Cd4SnSe3Te2 (R3m)

Cd4SnSe3Te2 was modelled from Pb4SnSe3Te2 (R3m; itself made from Pb4SnSe5 by substitution) by replacing Pb by Cd.

Method
Structure relaxed by r2SCAN in our DFT code. Relaxed separately: PBEsol (our DFT code) and the machine-learned potential PET-OMAD-S.

Computing times, on virtual CPUs of a shared AMD EPYC server
Method | k-points | One run
r2SCAN (our DFT code) | 9×9×9 | 4.9 min on 4 CPUs
PBEsol (our DFT code) | 9×9×9 | 5.1 min on 1 CPU
TM (VASP) | 9×9×9 | not given
PET-OMAD-S | n/a | under 1 s on 1 CPU
One run is the wall time to compute the 10-atom cell from scratch, at fixed geometry with those k-points, plus any analysis of its bands, orbitals and charges, which differs between methods.

A machine-learned potential finds that this structure, once disturbed, distorts and gains at least 28 meV per atom. The density of states is a broadened average over interpolated bands, and can be 20% or more from the value at the Fermi level itself.

Structure
The crystal is trigonal (R3m). Its primitive cell in POSCAR format:
Cd4SnSe3Te2
1.0
-4.1885 0 0
2.0943 -3.6274 0
2.0943 1.2091 16.9806
Se Sn Te Cd
3 1 2 4
Direct
0.5948 0.2974 0.8922
0.8051 0.9026 0.7077
0.3987 0.6993 0.098
0.9967 0.9983 0.995
0.0049 0.5025 0.5074
0.1967 0.0984 0.2951
0.7947 0.3974 0.1921
0.6016 0.8008 0.4024
0.4081 0.2041 0.6122
0.1987 0.5994 0.7981

Properties
Property | r2SCAN | PBEsol | PET-OMAD-S
Formation energy (eV/atom) | −0.501 | −0.386 | −0.376
Volume per atom (Å³) | 25.80 | 24.88 | 24.94
Bulk modulus (GPa) | n/a | n/a | 57
Density of states at E_F (states/eV per atom) | 0.16 | 0.20 | n/a
Highest phonon at Γ (cm⁻¹) | 159 | 157 | 152

It has no band gap in r2SCAN, and the states at the Fermi level are mainly Te p and Se p.

Stability
At 0 K, r2SCAN finds no imaginary vibration at the zone centre.